CrRhNi6 (Fmmm)

The starting structure is a calculated one from the Alexandria database (agm005793671).

Structure relaxed by PBEsol in the program VASP. Also run on that structure: r2SCAN (VASP) and GAM (VASP). Relaxed separately: the machine-learned potential MACE-MPA-0.

Computing times, on virtual CPUs of a shared Intel Xeon server
Method | k-points | One run
PBEsol (VASP) | 10×10×10 | not given
GAM (VASP) | 10×10×10 | not given
r2SCAN (VASP) | 10×10×10 | not given
MACE-MPA-0 | n/a | under 1 s on 1 CPU
PBEsol+DMFT (w2dynamics) | 10×10×10 | 17 min on 16 CPUs
One run is the wall time to compute the 8-atom cell from scratch, at fixed geometry with those k-points, plus any analysis of its bands, orbitals and charges, which differs between methods. DMFT's k-points and times are for primitive cells, which can have fewer atoms, and one run covers its bands and all the iterations of its loop.

GAM is a nonseparable gradient functional of the Minnesota family, made for molecules, including those with transition metals. The density of states is a broadened average over interpolated bands, and can be 20% or more from the value at the Fermi level itself. The spins were started parallel, and another order may lie lower.

Property | Method and value
Spin moment per atom (μB) | PBEsol gives 0.00, r2SCAN gives 0.81, GAM gives 0.71
Volume per atom (Å³) | PBEsol gives 10.88, MACE-MPA-0 gives 11.56
Bulk modulus (GPa) | MACE-MPA-0 gives 201
Density of states at E_F (states/eV per atom) | PBEsol gives 1.42, r2SCAN gives 1.27, GAM gives 1.77

It has no band gap in PBEsol, and the states at the Fermi level are mainly Ni d. Dynamical mean-field theory (PBEsol+DMFT in w2dynamics; U = 4.5 eV and J = 0.7 eV on Cr d; U = 8.5 eV and J = 0.93 eV on Ni d; U = 4.5 eV and J = 0.67 eV on Rh d) describes the paramagnet at 600 K. Such results depend on U and J. The paramagnet is a metal whose quasiparticles are damped, so its mass enhancement is rough. It has a mass enhancement of 1.9 and unscreened d moments of up to 1.4 μB.

At 0 K, MACE-MPA-0 finds no imaginary vibration in a supercell of 64 atoms.

The crystal is orthorhombic (Fmmm). Its primitive cell in JSON:
{"lattice_angstrom": [[0.0, 3.5327, 4.9487], [2.4883, 0.0, 4.9487], [2.4883, 3.5327, 0.0]], "species": ["Cr", "Ni", "Ni", "Ni", "Ni", "Ni", "Ni", "Rh"], "fractional": [[0.0, 0.0, 0.0], [0.2458, 0.2458, 0.7542], [0.7542, 0.7542, 0.2458], [0.1264, 0.1264, 0.3736], [0.8736, 0.8736, 0.6264], [0.3736, 0.3736, 0.1264], [0.6264, 0.6264, 0.8736], [0.5, 0.5, 0.5]]}